CsCu2VS4 (Ama2)

CsCu2VS4 was modelled from RbCu2VS4 (Ama2) by replacing Rb by Cs.

Method
The geometry is from HSE06 (420 eV cutoff) under symmetry constraints. Values from r2SCAN and the machine-learned potential PET-OMAD-S+D3(BJ) follow a separate relaxation.

Computing times, on virtual CPUs of a shared Intel Xeon server
Method | k-points | One run
HSE06 | 2×3×3 | 2.1 min on 2 CPUs
r2SCAN | 3×5×5 | 3.8 min on 1 CPU
PET-OMAD-S+D3(BJ) | n/a | under 1 s on 1 CPU
One run is the wall time to compute the 16-atom cell from scratch, at fixed geometry with those k-points, plus any analysis of its bands, orbitals and charges, which differs between methods. Semilocal runs correct the energies, forces and stresses of HSE06 for a coarse k-mesh, and a single run's time leaves them out.

The formation energy's elemental references include the S8 molecule. The HSE06 k-mesh is coarse, which can put its gap about 0.05 eV off.

Structure
The crystal is orthorhombic (Ama2). Its primitive cell in POSCAR format:
CsCu2VS4
1.0
7.6306 0 0
0 9.6166 2.7322
0 -9.6166 2.7322
S V Cu Cs
8 2 4 2
Direct
0.25 0.8276 0.2104
0.75 0.2104 0.8276
0.25 0.0143 0.0294
0.75 0.0294 0.0143
0.0184 0.3741 0.5795
0.9816 0.5795 0.3741
0.4816 0.3741 0.5795
0.5184 0.5795 0.3741
0.25 0.1473 0.3506
0.75 0.3506 0.1473
0 0.2624 0.2624
0.5 0.2624 0.2624
0.25 0.6488 0.8482
0.75 0.8482 0.6488
0.25 0.1845 0.8186
0.75 0.8186 0.1845

Stability
At 0 K, HSE06 finds no imaginary vibration at the zone centre, though PET-OMAD-S+D3(BJ) finds almost no stiffness against one strain.

Properties
Band gap (eV): HSE06 gives 2.21, r2SCAN gives 1.30
Formation energy (eV/atom): HSE06 gives −0.978, r2SCAN gives −1.030, PET-OMAD-S+D3(BJ) gives −0.912
Volume per atom (Å³): HSE06 gives 25.06, r2SCAN gives 24.22, PET-OMAD-S+D3(BJ) gives 21.24
Harmonic-mean electron mass (m_e): r2SCAN gives 3.137

In HSE06 the gap is indirect.